Relaxed structures: GeSi4C

One point defect at a time was put into GeSi4C: C vacancy; Si vacancy (next to 1 Ge and 3 Si); F interstitial. The perfect cell has 24 atoms. Its lattice was held, and the atoms relaxed.

A neutral C vacancy in GeSi4C (P3m1), 24-atom cell, relaxed in PBEsol:
{"group": "P3m1", "cell": {"a": 7.208, "c": 9.032}, "sites": [["C", "3d", 0.0139, 0.507, 0.7386], ["Ge", "1b", "1/3", "2/3", 0.4183], ["Ge", "3d", 0.2969, 0.1484, 0.432], ["Si", "1a", 0, 0, 0.6836], ["Si", "1b", "1/3", "2/3", 0.1559], ["Si", "1c", "2/3", "1/3", 0.0677], ["Si", "1c", "2/3", "1/3", 0.8018], ["Si", "3d", 0.1662, 0.3324, 0.0546], ["Si", "3d", 0.1815, 0.363, 0.7926], ["Si", "3d", 0.3282, 0.1641, 0.1624], ["Si", "3d", 0.5005, 0.0009, 0.5283]]}

A neutral C vacancy in GeSi4C (P3m1), 24-atom cell, relaxed in r2SCAN:
{"group": "P3m1", "cell": {"a": 7.259, "c": 9.008}, "sites": [["C", "3d", 0.0188, 0.5094, 0.7385], ["Ge", "1b", "1/3", "2/3", 0.4167], ["Ge", "3d", 0.3122, 0.1561, 0.4312], ["Si", "1a", 0, 0, 0.683], ["Si", "1b", "1/3", "2/3", 0.1545], ["Si", "1c", "2/3", "1/3", 0.0677], ["Si", "1c", "2/3", "1/3", 0.8022], ["Si", "3d", 0.0036, 0.5018, 0.5285], ["Si", "3d", 0.1663, 0.3326, 0.0564], ["Si", "3d", 0.1812, 0.3625, 0.7937], ["Si", "3d", 0.3289, 0.1645, 0.1613]]}

A neutral Si vacancy (next to 1 Ge and 3 Si) in GeSi4C (P3m1), 24-atom cell, relaxed in PBEsol:
{"group": "P3m1", "cell": {"a": 7.208, "c": 9.032}, "sites": [["C", "1c", "2/3", "1/3", 0.7545], ["C", "3d", 0.1658, 0.3315, 0.7463], ["Ge", "1a", 0, 0, 0.3789], ["Ge", "3d", 0.0038, 0.5019, 0.4242], ["Si", "1b", "1/3", "2/3", 0.0705], ["Si", "1b", "1/3", "2/3", 0.8078], ["Si", "1c", "2/3", "1/3", 0.544], ["Si", "3d", 0.1559, 0.3119, 0.5371], ["Si", "3d", 0.2679, 0.134, 0.0769], ["Si", "3d", 0.329, 0.1645, 0.8162], ["Si", "3d", 0.5059, 0.0118, 0.1588]]}

A neutral Si vacancy (next to 1 Ge and 3 Si) in GeSi4C (P3m1), 24-atom cell, relaxed in r2SCAN:
{"group": "P3m1", "cell": {"a": 7.259, "c": 9.008}, "sites": [["C", "1c", "2/3", "1/3", 0.7482], ["C", "3d", 0.1662, 0.3323, 0.7462], ["Ge", "1a", 0, 0, 0.3901], ["Ge", "3d", 0.0043, 0.5021, 0.4272], ["Si", "1b", "1/3", "2/3", 0.0702], ["Si", "1b", "1/3", "2/3", 0.8089], ["Si", "1c", "2/3", "1/3", 0.538], ["Si", "3d", 0.1579, 0.3159, 0.5365], ["Si", "3d", 0.2926, 0.1463, 0.0739], ["Si", "3d", 0.331, 0.1655, 0.8134], ["Si", "3d", 0.5024, 0.0047, 0.1626]]}

A neutral F interstitial in GeSi4C (P3m1), 24-atom cell, relaxed in PBEsol:
25
Lattice="3.604 -6.2423 0 -7.208 0 0 0 0 -9.0325" pbc="T T T"
Si -3.609 -3.61 -7.48
F -3.872 -5.189 -7.279
Si -0.302 -4.361 -7.298
Si -1.47 -1.41 -7.252
Si -5.406 -1.1 -7.193
C -1.858 -3.217 -6.755
C -0.34 -6.153 -6.714
C -5.132 -2.904 -6.701
C 0.096 -1.009 -6.43
Si -0.048 -6.169 -4.896
Si -5.245 -3.157 -4.875
Si -1.856 -3.251 -4.844
Si -0.012 -0.378 -4.736
Ge 1.867 -5.281 -3.907
Ge -3.533 -1.97 -3.884
Ge -1.913 -5.334 -3.807
Ge 0.047 -2.459 -3.752
Si -3.567 -1.711 -1.57
Si -1.908 -5.128 -1.452
Si 1.904 -5.142 -1.484
Si 0.042 -2.196 -1.416
Si -3.607 -3.793 -0.755
Si 0.007 -4.274 -0.558
Si -5.47 -0.969 -0.528
Si -1.666 -0.986 -0.538

A neutral F interstitial in GeSi4C (P3m1), 24-atom cell, relaxed in r2SCAN:
25
Lattice="3.6294 -6.2862 0 -7.2587 0 0 0 0 -9.0076" pbc="T T T"
Si -3.627 -3.61 -7.402
Si -0.453 -4.438 -7.339
Si -1.353 -1.469 -7.311
Si -5.422 -1.065 -7.204
F -3.855 -5.083 -6.839
C -0.428 -6.13 -6.672
C -1.855 -3.194 -6.743
C -5.082 -2.805 -6.676
C 0.132 -1 -6.467
Si -0.077 -6.22 -4.87
Si -5.286 -3.158 -4.881
Si -1.862 -3.239 -4.821
Si -0.011 -0.368 -4.763
Ge 1.871 -5.316 -3.961
Ge -3.572 -2 -3.863
Ge -1.943 -5.347 -3.837
Ge 0.057 -2.429 -3.772
Si -1.908 -5.21 -1.48
Si 1.864 -5.223 -1.511
Si -3.59 -1.904 -1.527
Si 0.054 -2.194 -1.434
Si -3.652 -3.991 -0.69
Si -0.014 -4.286 -0.599
Si -5.464 -1.008 -0.564
Si -1.705 -1.034 -0.588
